Relaxed structures: Sr2HfSnO6

In Sr2HfSnO6, every Sn atom was replaced by Ge or Pb. Each began in the structure of Sr2HfSnO6, and the atoms and the lattice relaxed within its symmetry.

Sr2HfSnO6 (Fm-3m), unstable to distortion according to a learned potential, relaxed in LDA (VASP):
{"group": "Fm-3m", "cell": {"a": 8.098}, "sites": [["Hf", "4b", 0, 0, 0.5], ["O", "24e", 0, 0, 0.2501], ["Sn", "4a", 0, 0, 0], ["Sr", "8c", 0.25, 0.25, 0.25]]}

Sr2HfGeO6 (Fm-3m), relaxed in PBE (GPAW):
{"group": "Fm-3m", "cell": {"a": 7.988}, "sites": [["Ge", "4a", 0, 0, 0], ["Hf", "4b", 0, 0, 0.5], ["O", "24e", 0, 0, 0.2404], ["Sr", "8c", 0.25, 0.25, 0.25]]}

Sr2HfGeO6 (Fm-3m), relaxed in LDA (VASP):
{"group": "Fm-3m", "cell": {"a": 7.833}, "sites": [["Ge", "4a", 0, 0, 0], ["Hf", "4b", 0, 0, 0.5], ["O", "24e", 0, 0, 0.2413], ["Sr", "8c", 0.25, 0.25, 0.25]]}

Sr2HfPbO6 (Fm-3m), unstable to distortion according to a learned potential, relaxed in PBE (GPAW):
{"group": "Fm-3m", "cell": {"a": 8.417}, "sites": [["Hf", "4b", 0, 0, 0.5], ["O", "24e", 0, 0, 0.2545], ["Pb", "4a", 0, 0, 0], ["Sr", "8c", 0.25, 0.25, 0.25]]}

Sr2HfPbO6 (Fm-3m), unstable to distortion according to a learned potential, relaxed in r2SCAN (VASP):
{"group": "Fm-3m", "cell": {"a": 8.347}, "sites": [["Hf", "4b", 0, 0, 0.5], ["O", "24e", 0, 0, 0.2557], ["Pb", "4a", 0, 0, 0], ["Sr", "8c", 0.25, 0.25, 0.25]]}

Sr2HfGeO6 (Fm-3m), held on the lattice of Sr2HfSnO6, relaxed in PBE (GPAW):
{"group": "Fm-3m", "cell": {"a": 8.253}, "sites": [["Ge", "4a", 0, 0, 0], ["Hf", "4b", 0, 0, 0.5], ["O", "24e", 0, 0, 0.2413], ["Sr", "8c", 0.25, 0.25, 0.25]]}

Sr2HfGeO6 (Fm-3m), held on the lattice of Sr2HfSnO6, relaxed in LDA (VASP):
{"group": "Fm-3m", "cell": {"a": 8.098}, "sites": [["Ge", "4a", 0, 0, 0], ["Hf", "4b", 0, 0, 0.5], ["O", "24e", 0, 0, 0.242], ["Sr", "8c", 0.25, 0.25, 0.25]]}
